Relaxed structures: GaAl2As2Sb

In GaAl2As2Sb, one Ga atom in 9 was replaced by Si or In. All runs used one cell of 54 atoms, in which the atoms and the lattice relaxed.

Si substituting for Ga in GaAl2As2Sb (Imm2), 1 in 9, relaxed in r2SCAN (our DFT code):
{"group": "Imm2", "cell": {"a": 12.35, "b": 12.436, "c": 17.438}, "sites": [["Al", "4d", 0, 0.3241, 0.6627], ["Al", "4d", 0, 0.3241, 0.3295], ["Al", "4d", 0, 0.3263, 0.9953], ["Al", "8e", 0.1652, 0.1765, 0.8297], ["Al", "8e", 0.1666, 0.1755, 0.4958], ["Al", "8e", 0.1672, 0.1769, 0.1627], ["As", "4d", 0, 0.1682, 0.7497], ["As", "4d", 0, 0.1682, 0.4165], ["As", "4d", 0, 0.171, 0.0822], ["As", "8e", 0.1666, 0.331, 0.5834], ["As", "8e", 0.1668, 0.3322, 0.9165], ["As", "8e", 0.1671, 0.3322, 0.2508], ["Ga", "2a", 0, 0, 0.341], ["Ga", "2a", 0, 0, 0.6741], ["Ga", "4c", 0.1668, 0.5, 0.1749], ["Ga", "4c", 0.1671, 0.5, 0.509], ["Ga", "4c", 0.1671, 0.5, 0.8406], ["Sb", "2b", 0, 0.5, 0.0835], ["Sb", "2b", 0, 0.5, 0.4164], ["Sb", "2b", 0, 0.5, 0.7493], ["Sb", "4c", 0.1636, 0, 0.9176], ["Sb", "4c", 0.1661, 0, 0.2487], ["Sb", "4c", 0.167, 0, 0.5829], ["Si", "2a", 0, 0, 0.0113]]}

Si substituting for Ga in GaAl2As2Sb (Imm2), 1 in 9, relaxed in PBEsol (our DFT code):
{"group": "Imm2", "cell": {"a": 12.337, "b": 12.402, "c": 17.405}, "sites": [["Al", "4d", 0, 0.324, 0.3293], ["Al", "4d", 0, 0.3242, 0.6628], ["Al", "4d", 0, 0.3254, 0.9954], ["Al", "8e", 0.1654, 0.1769, 0.8294], ["Al", "8e", 0.1664, 0.1757, 0.4959], ["Al", "8e", 0.1675, 0.1762, 0.1628], ["As", "4d", 0, 0.1679, 0.7497], ["As", "4d", 0, 0.1681, 0.4166], ["As", "4d", 0, 0.1683, 0.0822], ["As", "8e", 0.1664, 0.3314, 0.5835], ["As", "8e", 0.1668, 0.3322, 0.9168], ["As", "8e", 0.167, 0.3323, 0.2505], ["Ga", "2a", 0, 0, 0.3412], ["Ga", "2a", 0, 0, 0.674], ["Ga", "4c", 0.1667, 0.5, 0.509], ["Ga", "4c", 0.1668, 0.5, 0.841], ["Ga", "4c", 0.1669, 0.5, 0.1747], ["Sb", "2b", 0, 0.5, 0.0835], ["Sb", "2b", 0, 0.5, 0.4162], ["Sb", "2b", 0, 0.5, 0.7496], ["Sb", "4c", 0.1644, 0, 0.9173], ["Sb", "4c", 0.1663, 0, 0.2493], ["Sb", "4c", 0.1669, 0, 0.5828], ["Si", "2a", 0, 0, 0.0098]]}

Si substituting for Ga in GaAl2As2Sb (Imm2), 1 in 9, relaxed in HSE06 (VASP):
{"group": "Imm2", "cell": {"a": 12.347, "b": 12.433, "c": 17.445}, "sites": [["Al", "4d", 0, 0.3241, 0.3294], ["Al", "4d", 0, 0.3242, 0.6627], ["Al", "4d", 0, 0.3261, 0.9955], ["Al", "8e", 0.1652, 0.1766, 0.8297], ["Al", "8e", 0.1665, 0.1755, 0.4958], ["Al", "8e", 0.1671, 0.1767, 0.1627], ["As", "4d", 0, 0.1683, 0.7498], ["As", "4d", 0, 0.1684, 0.4165], ["As", "4d", 0, 0.1702, 0.082], ["As", "8e", 0.1666, 0.3309, 0.5834], ["As", "8e", 0.1668, 0.332, 0.9167], ["As", "8e", 0.1671, 0.3319, 0.2507], ["Ga", "2a", 0, 0, 0.3409], ["Ga", "2a", 0, 0, 0.6742], ["Ga", "4c", 0.1668, 0.5, 0.1749], ["Ga", "4c", 0.1671, 0.5, 0.8406], ["Ga", "4c", 0.1672, 0.5, 0.509], ["Sb", "2b", 0, 0.5, 0.0835], ["Sb", "2b", 0, 0.5, 0.4162], ["Sb", "2b", 0, 0.5, 0.7492], ["Sb", "4c", 0.1634, 0, 0.9175], ["Sb", "4c", 0.1662, 0, 0.2486], ["Sb", "4c", 0.1669, 0, 0.5827], ["Si", "2a", 0, 0, 0.0108]]}

In substituting for Ga in GaAl2As2Sb (Imm2), 1 in 9, relaxed in r2SCAN (our DFT code):
{"group": "Imm2", "cell": {"a": 12.406, "b": 12.421, "c": 17.532}, "sites": [["Al", "4d", 0, 0.3242, 0.3295], ["Al", "4d", 0, 0.3242, 0.6622], ["Al", "4d", 0, 0.3266, 0.9958], ["Al", "8e", 0.1668, 0.1757, 0.4958], ["Al", "8e", 0.167, 0.1767, 0.8285], ["Al", "8e", 0.1675, 0.1772, 0.1636], ["As", "4d", 0, 0.1683, 0.4168], ["As", "4d", 0, 0.1686, 0.7499], ["As", "4d", 0, 0.178, 0.0877], ["As", "8e", 0.1666, 0.3318, 0.9167], ["As", "8e", 0.1667, 0.3319, 0.2506], ["As", "8e", 0.1669, 0.3315, 0.5834], ["Ga", "2a", 0, 0, 0.341], ["Ga", "2a", 0, 0, 0.6744], ["Ga", "4c", 0.1656, 0.5, 0.5079], ["Ga", "4c", 0.1668, 0.5, 0.8408], ["Ga", "4c", 0.1669, 0.5, 0.1747], ["In", "2a", 0, 0, 0.0091], ["Sb", "2b", 0, 0.5, 0.0837], ["Sb", "2b", 0, 0.5, 0.4169], ["Sb", "2b", 0, 0.5, 0.7496], ["Sb", "4c", 0.1665, 0, 0.2495], ["Sb", "4c", 0.1667, 0, 0.5832], ["Sb", "4c", 0.1736, 0, 0.9124]]}

In substituting for Ga in GaAl2As2Sb (Imm2), 1 in 9, relaxed in PBEsol (our DFT code):
{"group": "Imm2", "cell": {"a": 12.387, "b": 12.394, "c": 17.498}, "sites": [["Al", "4d", 0, 0.3242, 0.3295], ["Al", "4d", 0, 0.3242, 0.6622], ["Al", "4d", 0, 0.3266, 0.9958], ["Al", "8e", 0.1667, 0.1757, 0.4958], ["Al", "8e", 0.1669, 0.1768, 0.8286], ["Al", "8e", 0.1676, 0.1772, 0.1636], ["As", "4d", 0, 0.168, 0.4168], ["As", "4d", 0, 0.1683, 0.7499], ["As", "4d", 0, 0.1777, 0.0877], ["As", "8e", 0.1666, 0.3321, 0.9167], ["As", "8e", 0.1668, 0.3322, 0.2506], ["As", "8e", 0.1669, 0.3318, 0.5833], ["Ga", "2a", 0, 0, 0.3409], ["Ga", "2a", 0, 0, 0.6744], ["Ga", "4c", 0.1656, 0.5, 0.5078], ["Ga", "4c", 0.1668, 0.5, 0.8407], ["Ga", "4c", 0.1669, 0.5, 0.1747], ["In", "2a", 0, 0, 0.009], ["Sb", "2b", 0, 0.5, 0.0838], ["Sb", "2b", 0, 0.5, 0.4169], ["Sb", "2b", 0, 0.5, 0.7497], ["Sb", "4c", 0.1665, 0, 0.2496], ["Sb", "4c", 0.1667, 0, 0.5833], ["Sb", "4c", 0.1736, 0, 0.9125]]}

In substituting for Ga in GaAl2As2Sb (Imm2), 1 in 9, relaxed in HSE06 (VASP):
{"group": "Imm2", "cell": {"a": 12.404, "b": 12.418, "c": 17.533}, "sites": [["Al", "4d", 0, 0.3243, 0.6623], ["Al", "4d", 0, 0.3243, 0.3295], ["Al", "4d", 0, 0.3266, 0.9959], ["Al", "8e", 0.1667, 0.1757, 0.4959], ["Al", "8e", 0.167, 0.1767, 0.8286], ["Al", "8e", 0.1675, 0.1772, 0.1636], ["As", "4d", 0, 0.1684, 0.4169], ["As", "4d", 0, 0.1687, 0.75], ["As", "4d", 0, 0.1777, 0.0876], ["As", "8e", 0.1666, 0.3316, 0.9168], ["As", "8e", 0.1667, 0.3317, 0.2506], ["As", "8e", 0.1669, 0.3314, 0.5834], ["Ga", "2a", 0, 0, 0.341], ["Ga", "2a", 0, 0, 0.6744], ["Ga", "4c", 0.1657, 0.5, 0.5079], ["Ga", "4c", 0.1668, 0.5, 0.8408], ["Ga", "4c", 0.1669, 0.5, 0.1746], ["In", "2a", 0, 0, 0.009], ["Sb", "2b", 0, 0.5, 0.0835], ["Sb", "2b", 0, 0.5, 0.4167], ["Sb", "2b", 0, 0.5, 0.7495], ["Sb", "4c", 0.1665, 0, 0.2494], ["Sb", "4c", 0.1667, 0, 0.5831], ["Sb", "4c", 0.1733, 0, 0.9124]]}
